Relaxed structures: Mg2Si2P3As

The amount of S in Mg2Si2P3As was varied, by putting it in place of one P atom (site 1 of 2) in cells of 64, 40 and 16 atoms. In each cell the atoms and the lattice relaxed.

Mg2Si2P3As (C2), relaxed in r2SCAN+D4:
{"group": "C2", "cell": {"a": 11.72, "b": 5.737, "c": 5.774, "beta": 118.93}, "sites": [["As", "2a", 0, 0.2947, 0], ["Mg", "4c", 0.129, 0.0014, 0.8723], ["P", "2b", 0, 0.7188, 0.5], ["P", "4c", 0.2498, 0.7607, 0.2933], ["Si", "4c", 0.127, 0.5133, 0.3821]]}

S substituting for P (site 1 of 2) in Mg2Si2P3As (C2), 4.17% S, relaxed in r2SCAN:
64
Lattice="-5.5944 0 10.1492 11.7447 0 -0.0253 -2.7972 11.4981 5.0746" pbc="T T T"
P 8.004 1.522 1.471
Si 6.403 0.038 1.887
Si 0.413 2.96 1.914
S 4.474 1.181 2.525
P -1.399 4.141 2.537
Si 8.534 2.96 3.135
Si 2.655 5.824 3.118
Si 2.545 0.038 3.162
P 0.944 1.522 3.578
P 6.814 4.353 3.569
P 0.968 7.244 3.575
Mg 4.928 2.88 4.405
Mg -0.919 5.761 4.43
Mg 4.946 8.635 4.412
As -2.779 1.699 5.093
As 3.067 4.568 5.056
As -2.795 7.447 5.076
As 3.051 10.324 5.061
Mg 7.093 0.012 5.719
Mg 1.19 2.895 5.727
Mg 7.066 5.76 5.694
Mg 1.19 8.616 5.715
Mg 7.071 11.497 5.693
P 5.189 1.497 6.524
P 5.182 7.258 6.539
P -0.687 10.135 6.546
P -0.69 4.379 6.564
Si 3.503 0.086 7.004
Si -2.374 2.963 7.032
Si 3.501 5.827 6.996
Si -2.377 8.704 7.016
P 1.677 1.259 7.599
P -4.196 4.143 7.612
P 1.677 7 7.599
P -4.196 9.888 7.612
Si -0.15 0.086 8.194
Si 5.727 2.963 8.167
Si -0.148 5.827 8.203
Si 5.73 8.704 8.182
P 4.043 4.379 8.635
P -1.836 1.497 8.675
P -1.829 7.258 8.659
P 4.04 10.135 8.653
Mg -3.74 0.012 9.479
Mg 2.163 2.895 9.472
Mg -3.713 5.76 9.505
Mg 2.163 8.616 9.484
Mg -3.717 11.497 9.506
As 6.132 1.699 10.106
As 0.286 4.568 10.143
As 6.148 7.447 10.123
As 0.302 10.324 10.138
Mg -1.575 2.88 10.793
Mg 4.272 5.761 10.769
Mg -1.593 8.635 10.787
P -3.461 4.353 11.63
P 2.385 7.244 11.623
P -3.478 10.122 11.638
Si 0.698 5.824 12.081
Si -5.167 8.698 12.086
P -1.121 7.006 12.674
P -6.993 9.871 12.687
Si 2.926 8.698 13.262
P 1.237 10.122 13.709

S substituting for P (site 1 of 2) in Mg2Si2P3As (C2), 4.17% S, relaxed in PBEsol:
64
Lattice="-5.607 0 10.1944 11.6105 0 -0.114 -2.8035 11.5385 5.0972" pbc="T T T"
P 7.87 1.538 1.417
Si 6.292 0.034 1.846
Si 0.393 2.967 1.906
S 4.404 1.183 2.492
P -1.402 4.152 2.549
Si 2.515 0.034 3.137
Si 8.414 2.967 3.077
Si 2.601 5.84 3.097
P 6.709 4.367 3.521
P 0.937 1.538 3.567
P 0.929 7.265 3.559
Mg 4.838 2.89 4.375
Mg -0.934 5.774 4.438
Mg 4.858 8.66 4.372
As 2.99 4.588 5.037
As 2.969 10.354 5.037
As -2.765 1.7 5.116
As -2.796 7.475 5.103
Mg 6.935 5.78 5.644
Mg 6.91 11.536 5.638
Mg 6.978 0.013 5.673
Mg 1.124 2.906 5.722
Mg 1.118 8.633 5.699
P 5.084 1.502 6.488
P 5.074 7.292 6.504
P -0.727 10.175 6.544
P -0.733 4.401 6.577
Si 3.41 0.086 6.979
Si 3.409 5.855 6.97
Si -2.405 8.744 7.037
Si -2.398 2.975 7.054
P 1.6 1.265 7.589
P -4.205 4.159 7.646
P 1.6 7.032 7.589
P -4.205 9.937 7.646
Si 5.598 2.975 8.124
Si 5.605 8.744 8.141
Si -0.21 0.086 8.198
Si -0.209 5.855 8.208
P 3.933 4.401 8.601
P 3.927 10.175 8.633
P -1.884 1.502 8.689
P -1.874 7.292 8.674
Mg -3.778 0.013 9.504
Mg 2.076 2.906 9.455
Mg -3.735 5.78 9.534
Mg 2.082 8.633 9.479
Mg -3.71 11.536 9.539
As 5.965 1.7 10.061
As 0.21 4.588 10.14
As 5.996 7.475 10.075
As 0.231 10.354 10.14
Mg 4.134 5.774 10.74
Mg -1.638 2.89 10.803
Mg -1.658 8.66 10.805
P 2.271 7.265 11.618
P -3.509 4.367 11.657
P -3.524 10.157 11.671
Si 0.599 5.84 12.08
Si -5.2 8.727 12.125
P -1.203 7.026 12.686
P -7.009 9.904 12.743
Si 2.793 8.727 13.247
P 1.117 10.157 13.701

S substituting for P (site 1 of 2) in Mg2Si2P3As (C2), 6.67% S, relaxed in r2SCAN:
40
Lattice="9.02 -0.0031 5.0564 5.9166 -8.5919 -0.0012 8.7217 2.8617 -5.0637" pbc="T T T"
P 10.852 -4.239 -3.6
P 10.836 1.518 -3.562
Si 15.052 -2.771 -3.135
Si 9.155 0.076 -3.121
P 13.227 -1.601 -2.538
P 7.31 1.237 -2.545
Si 11.399 -2.786 -1.957
Si 17.175 -5.666 -1.871
Si 5.476 0.074 -1.949
P 9.706 -7.103 -1.463
P 15.545 -4.209 -1.467
P 9.712 -1.367 -1.484
P 15.634 1.503 -1.51
Mg 13.688 -5.73 -0.667
Mg 19.6 -2.878 -0.681
Mg 1.879 0.014 -0.653
Mg 13.733 0.02 -0.665
Mg 7.825 -2.849 -0.629
As 5.915 -6.901 0.001
As 11.812 -4.05 -0.008
As 5.9 -1.19 -0.015
As 17.744 -1.182 -0.012
As 11.862 1.702 0.013
Mg 21.776 -5.724 0.643
Mg 3.992 -2.852 0.64
Mg 9.989 -0.003 0.638
Mg 9.957 -5.738 0.674
Mg 15.846 -2.835 0.661
P 14.04 -7.084 1.462
P 8.061 -4.254 1.483
P 13.934 -1.369 1.47
Si 12.249 -2.797 1.93
Si 6.498 0.044 1.861
Si 18.177 -5.639 1.959
S 10.424 -7.431 2.525
P 16.342 -4.462 2.534
P 10.431 -1.62 2.532
Si 14.518 -5.637 3.129
Si 8.601 -2.787 3.112
P 12.783 -4.259 3.568

S substituting for P (site 1 of 2) in Mg2Si2P3As (C2), 6.67% S, relaxed in PBEsol:
40
Lattice="8.8346 -0.0006 4.9948 5.8169 -8.6391 -0.0445 8.6169 2.8809 -5.1332" pbc="T T T"
P 10.686 -4.259 -3.683
P 10.705 1.525 -3.67
Si 14.848 -2.789 -3.263
Si 9.033 0.091 -3.194
P 13.039 -1.614 -2.646
P 7.225 1.267 -2.578
Si 16.96 -5.722 -2.021
Si 11.227 -2.8 -2.049
Si 5.41 0.09 -1.984
P 15.389 -4.209 -1.595
P 9.559 -1.372 -1.571
P 15.364 1.511 -1.601
P 9.559 -7.13 -1.529
Mg 13.535 -5.738 -0.763
Mg 19.272 -2.879 -0.806
Mg 13.507 -0.012 -0.755
Mg 7.706 -2.873 -0.691
Mg 1.86 0.009 -0.682
As 11.655 -4.059 -0.111
As 5.786 -1.198 -0.056
As 17.443 -1.159 -0.14
As 11.66 1.698 -0.064
As 5.811 -6.95 -0.043
Mg 21.4 -5.758 0.498
Mg 9.757 0.006 0.549
Mg 9.811 -5.749 0.586
Mg 3.915 -2.902 0.596
Mg 15.586 -2.849 0.557
P 13.717 -7.112 1.374
P 7.934 -4.271 1.427
P 13.708 -1.368 1.386
Si 17.852 -5.669 1.836
Si 12.033 -2.799 1.83
Si 6.313 0.028 1.845
P 16.035 -4.49 2.42
P 10.23 -1.609 2.436
S 10.238 -7.464 2.454
Si 14.232 -5.674 3.033
Si 8.429 -2.791 3.052
P 12.519 -4.282 3.46

S substituting for P (site 1 of 2) in Mg2Si2P3As (C2), 16.7% S, relaxed in r2SCAN:
16
Lattice="6.1044 -2.7518 0.0304 3.2838 2.8595 5.0259 -2.9532 -5.678 4.9947" pbc="T T T"
Mg 4.127 -2.65 0.75
P 2.053 -1.33 1.49
Si 0.362 -2.781 1.899
P 4.623 -4.363 2.536
Si 2.768 -5.536 3.096
Si 2.49 0.085 3.155
P 0.977 -4.22 3.539
P 7.031 -1.16 3.653
Mg 5.188 -2.734 4.382
As 3.19 -6.772 5.047
As 3.2 -1.162 4.986
Mg 1.379 -2.868 5.645
P 5.586 -4.148 6.471
Si 3.798 -5.447 6.904
S 1.956 -4.425 7.485
Mg 2.298 -2.797 9.347

S substituting for P (site 1 of 2) in Mg2Si2P3As (C2), 16.7% S, relaxed in PBEsol:
16
Lattice="6.0478 -2.7717 -0.0184 3.1847 2.8169 5.0055 -2.9266 -5.6315 5.0367" pbc="T T T"
Mg 4.088 -2.643 0.723
P 2.047 -1.304 1.472
Si 0.369 -2.741 1.925
P 4.589 -4.333 2.517
Si 2.753 -5.507 3.087
Si 2.504 0.112 3.15
P 0.94 -4.227 3.531
P 6.959 -1.179 3.588
Mg 5.131 -2.723 4.371
As 3.166 -6.759 5.025
As 3.123 -1.179 4.994
Mg 1.307 -2.909 5.663
P 5.523 -4.148 6.438
Si 3.738 -5.435 6.876
S 1.733 -4.551 7.498
Mg 2.16 -2.849 9.3

S substituting for P (site 1 of 2) in Mg2Si2P3As (C2), 16.7% S, relaxed in r2SCAN+D4:
16
Lattice="6.0923 -2.7374 0.0332 3.2851 2.8568 5.0088 -2.9541 -5.6684 4.9749" pbc="T T T"
Mg 4.119 -2.633 0.752
P 2.04 -1.331 1.48
Si 0.353 -2.779 1.889
P 4.608 -4.348 2.528
Si 2.758 -5.521 3.085
Si 2.462 0.072 3.148
P 0.974 -4.206 3.529
P 7.014 -1.144 3.649
Mg 5.178 -2.726 4.367
As 3.178 -6.754 5.032
As 3.198 -1.163 4.967
Mg 1.381 -2.858 5.623
P 5.579 -4.135 6.447
Si 3.794 -5.428 6.879
S 1.979 -4.385 7.457
Mg 2.303 -2.779 9.318
